Relaxed structures: CoAg

In CoAg, every Ag atom was replaced by Cu or Pd. Each began in the structure of CoAg, and the atoms and the lattice relaxed within its symmetry.

CoPd (P-6m2), held on the lattice of CoAg, spin-polarized, relaxed in PBEsol (Quantum ESPRESSO):
{"group": "P-6m2", "cell": {"a": 2.665, "c": 4.479}, "sites": [["Co", "1b", 0, 0, 0.5], ["Pd", "1e", "2/3", "1/3", 0]]}
